Trigonal PbIn2S2Te2 from first principles

PbIn2S2Te2 was modelled from SnSb2S2Te2 (R3m; itself made from GeSb2Te4 by substitution) by replacing Sn by Pb, then replacing Sb by In.

Method
VASP relaxed the cell in rev-vdW-DF2, with PBE PAW potentials (S, In_d, Te, Pb_d), a 450 eV cutoff, Gaussian smearing of 0.1 eV.

Computing times, on virtual CPUs of a shared server
Method | k-points | One run
rev-vdW-DF2 (VASP) | 11×11×11 | 2.2 min on 16 CPUs
r2SCAN+rVV10 (VASP) | 11×11×11 | 24 min on 8 CPUs
One run is the wall time to compute the 7-atom cell from scratch, at fixed geometry with those k-points, plus any analysis of its bands, orbitals and charges, which differs between methods.

The cell's proportions changed by 27% as it relaxed. A machine-learned potential finds that this structure, once disturbed, distorts and gains at least 135 meV per atom. The density of states is a broadened average over interpolated bands, and can be 20% or more from the value at the Fermi level itself. The formation energy's elemental references include the S8 molecule.

Structure
The crystal is trigonal (R3m). Its primitive cell in fractional coordinates:
a, b, c = 3.883, 3.883, 15.115 Å; α, β, γ = 97.38°, 97.38°, 60°
S 0.4441 0.4441 0.3323
S 0.2893 0.2893 0.868
Pb 0.9913 0.9913 0.9739
In 0.139 0.139 0.417
In 0.8576 0.8576 0.5729
Te 0.5659 0.5659 0.6976
Te 0.7128 0.7128 0.1383

Properties
Property | rev-vdW-DF2
Formation energy (eV/atom) | −0.181
Volume per atom (Å³) | 27.88
Density of states at E_F (states/eV per atom) | 0.61

It has no band gap in rev-vdW-DF2, and the states at the Fermi level are mainly Te p and S p.